Orthorhombic Ba3SiS3O2 from first principles

This crystal was modelled from Ba3SiO5 (P-43m) by replacing 60% of the O by S in an ordered pattern.

We optimised the atoms and lattice with plane-wave HSE06 in VASP, keeping the symmetry. For comparison we relaxed it with r2SCAN (VASP) and the machine-learned potential SevenNet-0+D3(BJ).

Computing times, on virtual CPUs of a shared AMD EPYC server
Method | k-points | One run
HSE06 (VASP) | 3×3×3 | not given
r2SCAN (VASP) | 5×5×5 | not given
r2SCAN+D3(BJ) (our DFT code) | 5×5×5 | 97 s on 2 CPUs
TASK (VASP) | 5×5×5 | not given
DD-r2SCANH (our DFT code) | 3×3×3 | 75 s on 1 CPU
SevenNet-0+D3(BJ) | n/a | under 1 s on 1 CPU
One run is the wall time to compute the 9-atom cell from scratch, at fixed geometry with those k-points, plus any analysis of its bands, orbitals and charges, which differs between methods. One run of DD-r2SCANH (our DFT code) leaves out the run for its permittivity. Semilocal runs correct the energies, forces and stresses of HSE06 (VASP) for a coarse k-mesh, and a single run's time leaves them out.

A machine-learned potential finds that this structure, once disturbed, distorts and gains at least 66 meV per atom. The formation energy's elemental references include the S8 molecule. Optical values are for the mean permittivity over polarisations, from direct transitions, broadened by 0.1 eV or more, and lack excitons, local fields and phonons. They have a k-mesh of their own (8×8×8), which can leave them a few per cent off. For HSE06 they come from its own bands, often on a coarser mesh. The onset of absorption is not the band gap. In tests on known crystals, it was typically 23% too low in PBEsol and 8% too low in r2SCAN, but 9% too high with the hybrid HSE06. In tests on transparent crystals, the index at 589 nm was typically 11% too high in PBEsol and 6% too high in r2SCAN, and 3 or 4% off with the hybrid HSE06. The HSE06 k-mesh is coarse, which can put its gap about 0.05 eV off.

The crystal is orthorhombic (Cmm2). Its primitive cell in fractional coordinates:
a, b, c = 6.215, 6.215, 6.01 Å; α, β, γ = 90°, 90°, 95.88°
S 0.5 0.5 0.491
S 0.186 0.814 0.8427
S 0.814 0.186 0.8427
O 0.1642 0.1642 0.2038
O 0.8358 0.8358 0.2038
Si 0 0 0.0575
Ba 0 0.5 0.4344
Ba 0.5 0 0.4344
Ba 0.5 0.5 0.9897

Si has 2 O at 1.63 and 2 S at 2.15 Å.

Property | HSE06 | r2SCAN | SevenNet-0+D3(BJ)
Band gap (eV) | 3.83 | 3.13 | n/a
Formation energy (eV/atom) | −2.294 | −2.415 | −2.275
Volume per atom (Å³) | 25.66 | 25.64 | 25.29
Onset of strong absorption (10 per μm), in eV | 4.42 | 3.77 | n/a
Reflectance at 589 nm (%) | 11.5 | 13.4 | n/a
Refractive index at 589 nm | 2.03 | 2.16 | n/a

At 0 K, PBEsol+D4 in our DFT code finds it unstable, with imaginary vibration at the zone centre (down to 32i cm⁻¹).